Computed properties of Fe2Co3Pt3 (Fmmm)

This crystal was modelled from Fe2Co3Ni3 (Fmmm; itself made from FeCo3 by substitution) by replacing Ni by Pt.

Method
The geometry is from PBEsol (our DFT code, 420 eV cutoff) under symmetry constraints. Single-point runs followed with LDA (GPAW). Values from the machine-learned potential MACE-MPA-0 and r2SCAN (our DFT code) follow a separate relaxation.

Computing times, on virtual CPUs of a shared Intel Xeon (Granite Rapids) server
Method | k-points | One run
PBEsol (our DFT code) | 9×9×9 | 63 s on 8 CPUs
LDA (GPAW) | 9×9×9 | not given
r2SCAN (our DFT code) | 9×9×9 | 87 s on 8 CPUs
MACE-MPA-0 | n/a | under 1 s on 1 CPU
One run is the wall time to compute the 8-atom cell from scratch, at fixed geometry with those k-points, plus any analysis of its bands, orbitals and charges, which differs between methods.

The density of states is a broadened average over interpolated bands, and can be 20% or more from the value at the Fermi level itself. Bulk Fe2Co3Pt3 was computed with parallel spins. At its relaxed geometry under PBEsol, the lower of two antiparallel starts ends about 90 meV per magnetic atom higher, and no other order was tried.

Structure
The crystal is orthorhombic, Fmmm (No. 69), with a = 7.291 Å, b = 7.435 Å, c = 7.448 Å. Its sites are Fe 8d (1/4, 0, 1/4); Co 4a (0, 0, 0), 8e (1/4, 1/4, 0); Pt 8c (0, 1/4, 1/4), 4b (0, 0, 1/2).

Properties
Property | PBEsol | MACE-MPA-0 | r2SCAN | LDA
Formation energy (eV/atom) | −0.108 | −0.133 | −0.218 | n/a
Spin moment per atom (μB) | 1.48 | n/a | 1.66 | 1.44
Volume per atom (Å³) | 12.62 | 13.29 | 13.12 | n/a
Bulk modulus (GPa) | 233 | 216 | n/a | n/a
Density of states at E_F (states/eV per atom) | 0.86 | n/a | 0.51 | 0.93
Shear modulus (GPa) | 111 | 99 | n/a | n/a

It has no band gap in PBEsol, and the states at the Fermi level are mainly Co d. The force field EAM disagrees on the shear modulus, giving 54 GPa.

Stability
At 0 K, MACE-MPA-0 finds no imaginary vibration in a supercell of 64 atoms.